Hf2S3Se (Imm2)

This crystal was modelled from Sn2S3Se (Imm2; itself made from SnS2 by substitution) by replacing Sn by Hf.

PBEsol: plane-wave DFT (GPAW), gave the structure
HSE06@PBE: hybrid DFT (GPAW), at the PBEsol geometry
MACE-MPA-0: machine-learned potential, relaxed for itself
r2SCAN: meta-GGA DFT (VASP), at the PBEsol geometry

Computing times, on virtual CPUs of a shared server
Method | k-points | One run
PBEsol (GPAW) | 6×6×6 | 4 min on 6 CPUs
r2SCAN (VASP) | 6×6×6 | not given
HSE06@PBE (GPAW) | 3×3×3 | 4.9 min on 4 CPUs
MACE-MPA-0 | n/a | under 1 s on 1 CPU
One run is the wall time to compute the 12-atom cell from scratch, at fixed geometry with those k-points, plus any analysis of its bands, orbitals and charges, which differs between methods.

The formation energy's elemental references include the S8 molecule.

The crystal is orthorhombic (Imm2). Its primitive cell in extended XYZ format, in Å:
12
Lattice="-3.6697 3.63 -5.1406 3.6697 -3.63 -5.1406 -3.6697 -3.63 5.1406" pbc="T T T"
S -1.776 0 -6.378
S 0 -1.776 -3.861
S -3.67 -1.854 1.279
S -1.893 -3.63 -1.238
S -1.902 0 -1.312
S -5.437 0 -1.312
Se -3.67 1.897 -3.914
Se -3.67 -1.897 -3.914
Hf -1.866 -3.63 1.298
Hf -3.67 -1.817 -1.254
Hf 0 -1.813 -6.395
Hf -1.804 0 -3.843

Property | Method and value
Band gap (eV) | PBEsol gives 0.15, HSE06@PBE gives 1.06, r2SCAN gives 0.56
Formation energy (eV/atom) | PBEsol gives −1.527, MACE-MPA-0 gives −1.513
Volume per atom (Å³) | PBEsol gives 22.83, MACE-MPA-0 gives 24.10
Bulk modulus (GPa) | MACE-MPA-0 gives 37
Harmonic-mean electron mass (m_e) | r2SCAN gives 0.294
Harmonic-mean hole mass (m_e) | r2SCAN gives 0.42

The PBEsol gap is so narrow that the bands may be crossed or inverted.

At 0 K, MACE-MPA-0 finds no imaginary vibration at the zone centre.